Relaxed structures: MgCdSeTe

Films of MgCdSeTe with (010) faces were cut to different thicknesses. Each has the bulk's composition, and bare surfaces. Indices refer to the conventional cell of the ordered crystal (Cc). On the tetragonal axes of the simpler crystal in which Mg and Cd aren't told apart, (010) is of the type {110}. The in-plane lattice was held at the bulk's, and all atoms relaxed.

MgCdSeTe (Cc), relaxed in r2SCAN+D3(BJ)-ATM:
{"group": "Cc", "cell": {"a": 8.825, "b": 8.823, "c": 7.636, "beta": 125.12}, "sites": [["Cd", "4a", 0.4757, 0.1341, 0.0006], ["Mg", "4a", 0.0002, 0.1096, 0.9998], ["Se", "4a", 0.1068, 0.1205, 0.75], ["Te", "4a", 0.1163, 0.3696, 0.2504]]}

The (010) surface of MgCdSeTe (Cc), 4.4 Å film, relaxed in HSE06:
8
Lattice="7.6963 0.0092 0 -2.5663 7.2336 0 0 0 15.3496" pbc="T T F"
Te -1.103 6.07 6.179
Se 3.934 2.493 6.57
Mg 3.598 0.127 7.35
Cd 6.136 3.614 7.377
Mg 2.315 3.744 8
Cd 4.853 7.231 7.972
Se 2.651 6.11 8.78
Te 0.18 2.453 9.171

The (010) surface of MgCdSeTe (Cc), 4.4 Å film, relaxed in PBEsol:
8
Lattice="7.6358 0.0001 0 -2.5547 7.1955 0 0 0 15.3496" pbc="T T F"
Te -1.096 6.013 6.188
Se 3.906 2.489 6.532
Mg 3.558 0.147 7.39
Cd 6.084 3.571 7.397
Mg 2.281 3.745 7.96
Cd 4.807 7.168 7.953
Se 2.628 6.087 8.818
Te 0.182 2.415 9.162

The (010) surface of MgCdSeTe (Cc), 4.4 Å film, relaxed in r2SCAN:
8
Lattice="7.6941 0.0074 0 -2.5673 7.2268 0 0 0 15.3496" pbc="T T F"
Te -1.104 6.061 6.168
Se 3.936 2.488 6.576
Mg 3.596 0.125 7.353
Cd 6.132 3.614 7.392
Mg 2.312 3.738 7.997
Cd 4.849 7.228 7.958
Se 2.652 6.102 8.774
Te 0.179 2.448 9.181

The (010) surface of MgCdSeTe (Cc), 4.4 Å film, relaxed in r2SCAN+D3(BJ)-ATM:
8
Lattice="7.6586 0.0057 0 -2.557 7.1951 0 0 0 15.3496" pbc="T T F"
Te -1.099 6.031 6.157
Se 3.913 2.481 6.562
Mg 3.577 0.127 7.355
Cd 6.107 3.592 7.395
Mg 2.298 3.724 7.995
Cd 4.829 7.19 7.955
Se 2.635 6.079 8.788
Te 0.18 2.434 9.192

The (010) surface of MgCdSeTe (Cc), 8.8 Å film, relaxed in HSE06:
16
Lattice="7.6963 0.0092 0 -2.5663 7.2336 0 0 0 19.7524" pbc="T T F"
Te -1.291 6.262 6.267
Se 3.771 2.549 6.456
Cd 6.027 3.653 7.054
Mg 3.619 0.147 7.192
Mg 2.634 3.558 8.492
Cd 5.159 6.974 8.668
Se 2.586 6.137 8.796
Te 0.061 2.563 8.928
Te 3.909 2.568 10.825
Se -1.262 6.132 10.956
Cd 1.311 6.969 11.084
Mg -1.215 3.553 11.26
Mg 7.467 0.151 12.56
Cd 2.179 3.648 12.698
Se -0.077 2.544 13.296
Te 2.557 6.267 13.485

The (010) surface of MgCdSeTe (Cc), 8.8 Å film, relaxed in PBEsol:
16
Lattice="7.6358 0.0001 0 -2.5547 7.1955 0 0 0 19.7524" pbc="T T F"
Te -1.294 6.214 6.291
Se 3.74 2.541 6.436
Cd 5.959 3.629 7.137
Mg 3.572 0.168 7.268
Mg 2.612 3.539 8.475
Cd 5.124 6.915 8.674
Se 2.578 6.101 8.828
Te 0.06 2.528 8.959
Te 3.878 2.528 10.794
Se -1.24 6.101 10.925
Cd 1.306 6.915 11.079
Mg -1.206 3.539 11.277
Mg 7.39 0.168 12.485
Cd 2.141 3.629 12.616
Se -0.078 2.541 13.317
Te 2.524 6.214 13.461

The (010) surface of MgCdSeTe (Cc), 8.8 Å film, relaxed in r2SCAN:
16
Lattice="7.6941 0.0074 0 -2.5673 7.2268 0 0 0 19.7524" pbc="T T F"
Te -1.294 6.257 6.263
Se 3.767 2.547 6.455
Cd 6.015 3.654 7.077
Mg 3.618 0.149 7.196
Mg 2.632 3.555 8.489
Cd 5.164 6.957 8.671
Se 2.587 6.128 8.792
Te 0.062 2.557 8.934
Te 3.909 2.561 10.819
Se -1.26 6.125 10.96
Cd 1.317 6.954 11.082
Mg -1.215 3.551 11.263
Mg 7.465 0.152 12.557
Cd 2.168 3.65 12.676
Se -0.08 2.543 13.298
Te 2.553 6.26 13.489

The (010) surface of MgCdSeTe (Cc), 8.8 Å film, relaxed in r2SCAN+D3(BJ)-ATM:
16
Lattice="7.6586 0.0057 0 -2.557 7.1951 0 0 0 19.7524" pbc="T T F"
Te -1.294 6.231 6.266
Se 3.746 2.538 6.449
Cd 5.99 3.634 7.093
Mg 3.6 0.149 7.202
Mg 2.619 3.539 8.484
Cd 5.142 6.922 8.676
Se 2.574 6.1 8.795
Te 0.064 2.545 8.95
Te 3.894 2.548 10.803
Se -1.256 6.097 10.957
Cd 1.313 6.919 11.077
Mg -1.211 3.536 11.269
Mg 7.429 0.152 12.55
Cd 2.16 3.631 12.659
Se -0.083 2.536 13.303
Te 2.535 6.234 13.487

The (010) surface of MgCdSeTe (Cc), 13.2 Å film, relaxed in HSE06:
24
Lattice="7.6963 0.0092 0 -2.5663 7.2336 0 0 0 24.1551" pbc="T T F"
Te -1.349 6.293 6.24
Se 3.734 2.585 6.479
Cd 6.002 3.686 7.035
Mg 3.576 0.163 7.126
Mg 2.612 3.578 8.535
Se 2.55 6.16 8.725
Cd 5.12 6.997 8.665
Te 0.041 2.579 8.894
Te 3.87 2.607 10.882
Se -1.309 6.15 10.927
Cd 1.24 7.002 10.939
Mg -1.216 3.572 11.189
Mg -2.499 7.188 12.966
Se -0.026 2.533 13.228
Cd 2.523 3.385 13.216
Te 2.587 6.224 13.273
Te -1.242 6.195 15.262
Se 3.833 2.544 15.43
Cd 6.403 3.38 15.49
Mg 1.329 7.194 15.62
Mg 2.292 3.78 17.029
Cd 7.285 0.069 17.121
Se 2.451 6.202 17.676
Te -0.066 2.676 17.915

The (010) surface of MgCdSeTe (Cc), 13.2 Å film, relaxed in PBEsol:
24
Lattice="7.6358 0.0001 0 -2.5547 7.1955 0 0 0 24.1551" pbc="T T F"
Te -1.358 6.246 6.274
Se 3.7 2.581 6.483
Cd 5.935 3.665 7.129
Mg 3.525 0.18 7.214
Mg 2.593 3.56 8.546
Cd 5.079 6.941 8.679
Se 2.536 6.128 8.777
Te 0.041 2.543 8.932
Te 3.834 2.575 10.886
Se -1.295 6.118 10.909
Cd 1.228 6.958 10.959
Mg -1.205 3.554 11.216
Mg -2.482 7.152 12.939
Se -0.017 2.52 13.246
Cd 2.505 3.361 13.196
Te 2.557 6.173 13.269
Te -1.237 6.141 15.223
Se 3.813 2.53 15.378
Cd 6.356 3.343 15.476
Mg 1.316 7.158 15.609
Mg 2.248 3.777 16.941
Cd 7.213 0.068 17.026
Se 2.423 6.178 17.672
Te -0.081 2.649 17.881

The (010) surface of MgCdSeTe (Cc), 13.2 Å film, relaxed in r2SCAN:
24
Lattice="7.6941 0.0074 0 -2.5673 7.2268 0 0 0 24.1551" pbc="T T F"
Te -1.352 6.286 6.231
Se 3.73 2.585 6.487
Mg 3.572 0.164 7.129
Cd 5.992 3.689 7.063
Mg 2.609 3.576 8.54
Se 2.548 6.154 8.721
Cd 5.122 6.98 8.661
Te 0.042 2.571 8.906
Te 3.87 2.605 10.887
Se -1.309 6.141 10.922
Cd 1.24 6.994 10.935
Mg -1.213 3.569 11.199
Mg -2.497 7.183 12.956
Se -0.025 2.528 13.233
Cd 2.523 3.38 13.22
Te 2.586 6.218 13.268
Te -1.242 6.184 15.25
Se 3.832 2.54 15.434
Cd 6.405 3.367 15.495
Mg 1.326 7.189 15.615
Mg 2.288 3.778 17.026
Cd 7.275 0.075 17.092
Se 2.447 6.199 17.668
Te -0.069 2.672 17.924

The (010) surface of MgCdSeTe (Cc), 13.2 Å film, relaxed in r2SCAN+D3(BJ)-ATM:
24
Lattice="7.6586 0.0057 0 -2.557 7.1951 0 0 0 24.1551" pbc="T T F"
Te -1.353 6.259 6.239
Se 3.71 2.577 6.495
Mg 3.553 0.163 7.144
Cd 5.969 3.668 7.089
Mg 2.599 3.559 8.55
Se 2.534 6.126 8.735
Cd 5.098 6.944 8.669
Te 0.044 2.557 8.931
Te 3.852 2.595 10.888
Se -1.304 6.113 10.922
Cd 1.233 6.963 10.941
Mg -1.21 3.555 11.211
Mg -2.488 7.152 12.945
Se -0.026 2.515 13.233
Cd 2.511 3.365 13.214
Te 2.574 6.192 13.267
Te -1.234 6.154 15.224
Se 3.812 2.528 15.42
Cd 6.376 3.347 15.486
Mg 1.32 7.157 15.605
Mg 2.275 3.761 17.011
Cd 7.247 0.071 17.066
Se 2.431 6.174 17.66
Te -0.074 2.661 17.916

The (010) surface of MgCdSeTe (Cc), 17.6 Å film, relaxed in HSE06:
32
Lattice="7.6963 0.0092 0 -2.5663 7.2336 0 0 0 28.5579" pbc="T T F"
Te -1.369 6.314 6.238
Se 3.712 2.598 6.453
Cd 5.979 3.699 7
Mg 3.562 0.178 7.112
Mg 2.595 3.591 8.513
Se 2.534 6.174 8.712
Cd 5.107 7.007 8.672
Te 0.023 2.592 8.853
Te 3.842 2.622 10.865
Se -1.326 6.166 10.939
Cd 1.223 7.02 10.921
Mg -1.241 3.584 11.136
Mg -2.508 7.194 12.998
Se -0.041 2.539 13.162
Cd 2.497 3.397 13.215
Te 2.584 6.225 13.246
Cd 6.345 3.402 15.343
Te -1.264 6.22 15.312
Se 3.807 2.544 15.396
Mg 1.34 7.199 15.56
Mg 2.607 3.588 17.422
Se 2.522 6.171 17.619
Cd 5.071 7.025 17.636
Te -0.006 2.617 17.693
Te 3.871 2.597 19.705
Se -1.314 6.169 19.846
Cd 1.259 7.003 19.886
Mg -1.253 3.586 20.045
Mg 7.411 0.183 21.446
Cd 2.131 3.695 21.558
Se -0.136 2.593 22.105
Te 2.479 6.318 22.32

The (010) surface of MgCdSeTe (Cc), 17.6 Å film, relaxed in PBEsol:
32
Lattice="7.6358 0.0001 0 -2.5547 7.1955 0 0 0 28.5579" pbc="T T F"
Te -1.38 6.269 6.294
Se 3.676 2.594 6.472
Cd 5.91 3.678 7.112
Mg 3.512 0.197 7.217
Mg 2.575 3.574 8.539
Cd 5.066 6.951 8.711
Se 2.521 6.141 8.779
Te 0.022 2.558 8.908
Te 3.805 2.589 10.882
Se -1.313 6.136 10.947
Cd 1.21 6.976 10.955
Mg -1.232 3.566 11.179
Mg -2.49 7.159 12.998
Se -0.036 2.529 13.198
Cd 2.476 3.373 13.206
Te 2.554 6.173 13.253
Te -1.264 6.173 15.305
Se 3.782 2.529 15.36
Cd 6.294 3.373 15.352
Mg 1.328 7.159 15.56
Mg 2.585 3.566 17.379
Se 2.505 6.136 17.611
Cd 5.028 6.976 17.603
Te -0.013 2.589 17.676
Te 3.84 2.558 19.649
Se -1.297 6.141 19.779
Cd 1.249 6.951 19.847
Mg -1.243 3.574 20.019
Mg 7.33 0.197 21.341
Cd 2.092 3.678 21.446
Se -0.142 2.594 22.086
Te 2.438 6.269 22.264

The (010) surface of MgCdSeTe (Cc), 17.6 Å film, relaxed in r2SCAN:
32
Lattice="7.6941 0.0074 0 -2.5673 7.2268 0 0 0 28.5579" pbc="T T F"
Te -1.373 6.308 6.235
Se 3.707 2.597 6.46
Cd 5.968 3.701 7.029
Mg 3.559 0.18 7.119
Mg 2.592 3.589 8.518
Se 2.533 6.167 8.712
Cd 5.11 6.99 8.675
Te 0.023 2.585 8.865
Te 3.842 2.619 10.867
Se -1.326 6.159 10.943
Cd 1.223 7.011 10.922
Mg -1.24 3.581 11.145
Mg -2.506 7.189 12.997
Se -0.042 2.535 13.165
Cd 2.494 3.391 13.214
Te 2.583 6.218 13.247
Cd 6.341 3.395 15.344
Te -1.264 6.214 15.311
Se 3.805 2.539 15.393
Mg 1.341 7.193 15.561
Mg 2.607 3.585 17.413
Se 2.521 6.162 17.615
Cd 5.07 7.015 17.636
Te -0.005 2.615 17.691
Te 3.87 2.589 19.693
Se -1.314 6.163 19.845
Cd 1.263 6.987 19.883
Mg -1.255 3.586 20.04
Mg 7.406 0.184 21.439
Cd 2.121 3.698 21.529
Se -0.14 2.594 22.097
Te 2.474 6.311 22.323

The (010) surface of MgCdSeTe (Cc), 17.6 Å film, relaxed in r2SCAN+D3(BJ)-ATM:
32
Lattice="7.6586 0.0057 0 -2.557 7.1951 0 0 0 28.5579" pbc="T T F"
Te -1.373 6.282 6.256
Se 3.687 2.589 6.477
Mg 3.542 0.179 7.144
Cd 5.945 3.681 7.063
Mg 2.582 3.573 8.535
Se 2.519 6.139 8.736
Cd 5.087 6.954 8.697
Te 0.026 2.572 8.899
Te 3.824 2.608 10.876
Cd 1.217 6.979 10.938
Se -1.321 6.131 10.957
Mg -1.237 3.566 11.165
Mg -2.496 7.158 13
Se -0.044 2.523 13.174
Cd 2.48 3.375 13.213
Te 2.571 6.191 13.255
Cd 6.309 3.378 15.345
Te -1.258 6.188 15.303
Se 3.785 2.526 15.384
Mg 1.333 7.161 15.558
Mg 2.593 3.569 17.392
Se 2.508 6.134 17.601
Cd 5.046 6.982 17.62
Te -0.005 2.605 17.682
Te 3.855 2.575 19.659
Se -1.31 6.136 19.822
Cd 1.258 6.951 19.861
Mg -1.248 3.57 20.023
Mg 7.371 0.182 21.414
Cd 2.115 3.678 21.494
Se -0.143 2.586 22.081
Te 2.456 6.285 22.302
